Tetragonal Zr5Rh4Cu from first principles

The starting structure is a calculated one from the Alexandria database (agm003642989).

Our DFT code relaxed the cell in r2SCAN, with our DFT code's soft PAW datasets, plane waves to 500 eV, Gaussian smearing of 0.1 eV. That geometry also served for the hybrid HSE06 (our DFT code). A copy was also relaxed with PBEsol (our DFT code) and the machine-learned potential PET-OMAD-S.

Computing times, on virtual CPUs of a shared Intel Xeon server
Method | k-points | One run
r2SCAN (our DFT code) | 10×10×2 | 3.5 min on 1 CPU
r2SCAN (GPAW) | 10×10×2 | not given
PBEsol (our DFT code) | 10×10×2 | 2 min on 1 CPU
r2SCAN+SOC (our DFT code) | 10×10×2 | 4 min on 2 CPUs
HSE06 (our DFT code) | 10×10×2 | 1.7 min on 8 CPUs
HISS (our DFT code) | 10×10×2 | 1.8 min on 8 CPUs
PET-OMAD-S | n/a | under 1 s on 1 CPU
One run is the wall time to compute the 10-atom cell from scratch, at fixed geometry with those k-points, plus any analysis of its bands, orbitals and charges, which differs between methods.

HSE06 tends to make a metal's bands too wide and its moments too large, so a GGA is often nearer to measurement. The density of states is a broadened average over interpolated bands, and can be 20% or more from the value at the Fermi level itself.

The crystal is tetragonal (P4/mmm). Its primitive cell in fractional coordinates:
a, b, c = 3.299, 3.299, 16.133 Å; α, β, γ = 90°, 90°, 90°
Cu 0.5 0.5 0.5
Zr 0 0 0
Zr 0 0 0.2013
Zr 0 0 0.7987
Zr 0 0 0.4013
Zr 0 0 0.5987
Rh 0.5 0.5 0.0989
Rh 0.5 0.5 0.9011
Rh 0.5 0.5 0.2992
Rh 0.5 0.5 0.7008

Property | r2SCAN | HSE06 | PBEsol | PET-OMAD-S
Formation energy (eV/atom) | −0.675 | n/a | −0.633 | −0.630
Volume per atom (Å³) | 17.56 | n/a | 17.12 | 17.11
Bulk modulus (GPa) | n/a | n/a | n/a | 153
Density of states at E_F (states/eV per atom) | 0.84 | 0.62 | 0.88 | n/a

It has no band gap in r2SCAN, and the states at the Fermi level are mainly Zr d and Rh d. It has none in HSE06 or HISS either.

At 0 K, PET-OMAD-S finds no imaginary vibration in a supercell of 40 atoms.